Relaxed structures: Y2Pt4Ge3Si

One point defect at a time was put into Y2Pt4Ge3Si: Ge vacancy (4-fold site); Ar interstitial. The perfect cell has 30 atoms. Its lattice was held, and the atoms relaxed.

A neutral Ge vacancy (4-fold site) in Y2Pt4Ge3Si (P-4m2), 30-atom cell, relaxed in r2SCAN:
{"group": "C222", "cell": {"a": 6.02, "b": 18.06, "c": 9.99}, "sites": [["Ge", "4h", 0, 0.1638, 0.5], ["Ge", "4k", 0.25, 0.25, 0.8639], ["Ge", "8l", 0.2413, 0.4171, 0.1403], ["Pt", "2a", 0, 0, 0], ["Pt", "2b", 0, 0.5, 0], ["Pt", "4g", 0, 0.1605, 0], ["Pt", "4g", 0, 0.33, 0], ["Pt", "4k", 0.25, 0.25, 0.6186], ["Pt", "8l", 0.2346, 0.4225, 0.3853], ["Si", "2d", 0, 0, 0.5], ["Si", "4h", 0, 0.3361, 0.5], ["Y", "4k", 0.25, 0.25, 0.2559], ["Y", "8l", 0.2461, 0.0825, 0.7423]]}

A neutral Ge vacancy (4-fold site) in Y2Pt4Ge3Si (P-4m2), 30-atom cell, relaxed in PBEsol:
{"group": "C222", "cell": {"a": 5.973, "b": 17.92, "c": 9.985}, "sites": [["Ge", "4h", 0, 0.1623, 0.5], ["Ge", "4k", 0.25, 0.25, 0.8635], ["Ge", "8l", 0.2449, 0.4176, 0.1434], ["Pt", "2a", 0, 0, 0], ["Pt", "2b", 0, 0.5, 0], ["Pt", "4g", 0, 0.1624, 0], ["Pt", "4g", 0, 0.3332, 0], ["Pt", "4k", 0.25, 0.25, 0.6191], ["Pt", "8l", 0.2278, 0.4244, 0.3874], ["Si", "2d", 0, 0, 0.5], ["Si", "4h", 0, 0.335, 0.5], ["Y", "4k", 0.25, 0.25, 0.256], ["Y", "8l", 0.2445, 0.0832, 0.7433]]}

A neutral Ar interstitial in Y2Pt4Ge3Si (P-4m2), 30-atom cell, relaxed in r2SCAN:
31
Lattice="4.2568 -4.2568 0 4.2568 8.5137 0 0 0 9.9903" pbc="T T T"
Pt 4.097 -0.123 0.043
Pt 6.441 1.886 0.018
Pt 8.398 4.153 0.038
Ge 2.006 0.68 0.993
Ge 6.376 3.886 1.393
Ge 6.089 0.069 1.564
Ar 2.043 -1.844 1.893
Y 4.166 2.127 2.608
Y 3.905 6.227 2.747
Y 4.481 -2.211 2.799
Pt 6.339 4.219 3.827
Pt 6.355 -0.052 3.941
Pt 2.16 0.06 3.939
Ge 2.162 -2.158 5.049
Si 8.484 4.215 4.987
Si 4.241 -0.063 5.105
Ge 2.158 2.131 5.147
Ge 6.308 2.112 5.055
Si 4.263 4.191 5.058
Pt 4.228 6.359 6.136
Pt 4.28 -2.219 6.26
Pt 4.256 2.086 6.282
Y 2.168 -0.032 7.45
Y 6.39 4.229 7.414
Y 2.142 4.278 7.372
Ge 4.157 6.425 8.541
Ge 4.57 -2.25 8.701
Ge 4.396 2.067 8.682
Pt 2.222 -2.16 9.325
Pt 2.402 2.755 9.858
Pt 4.535 4.413 9.92

A neutral Ar interstitial in Y2Pt4Ge3Si (P-4m2), 30-atom cell, relaxed in PBEsol:
31
Lattice="4.2238 -4.2238 0 4.2238 8.4477 0 0 0 9.985" pbc="T T T"
Pt 4.116 -0.074 0.032
Pt 4.397 4.381 0.031
Pt 8.33 4.041 0.098
Ge 2.016 0.493 1.154
Ge 6.28 3.758 1.406
Ge 6.297 0.066 1.511
Ar 2.117 -2.07 1.897
Y 4.174 2.099 2.6
Y 4.527 -2.084 2.734
Y 3.936 6.29 2.772
Pt 2.151 0.058 3.794
Pt 6.32 -0.016 3.907
Pt 6.309 4.199 3.864
Ge 2.148 -2.086 5.031
Si 0.016 0.025 4.971
Si 4.195 -0.031 5.065
Ge 2.126 2.109 5.094
Ge 6.278 2.096 5.078
Si 4.227 4.213 5.054
Pt 4.213 6.375 6.147
Pt 4.208 2.097 6.242
Pt 4.244 -2.149 6.272
Y 2.142 0.002 7.441
Y 6.329 -0.002 7.396
Y 6.326 4.236 7.427
Ge 4.076 6.336 8.527
Ge 4.271 2.133 8.621
Ge 4.454 -2.279 8.717
Pt 2.14 -2.036 9.365
Pt 6.278 1.86 9.908
Pt 2.298 2.538 9.909
